Relaxed structures: Sn2SSe

In Sn2SSe at 1.5 GPa, every Sn atom was replaced by Cd or Pb. Each began in the structure of Sn2SSe, and the atoms and the lattice relaxed at 1.5 GPa within its symmetry.

Cd2SSe (P4/nmm), at 1.5 GPa, relaxed in rVV10:
{"group": "P4/nmm", "origin": 2, "cell": {"a": 3.97, "c": 11.22}, "sites": [["Cd", "2c", 0.25, 0.25, 0.3814], ["Cd", "2c", 0.25, 0.25, 0.8662], ["S", "2c", 0.25, 0.25, 0.6213], ["Se", "2c", 0.25, 0.25, 0.1278]]}
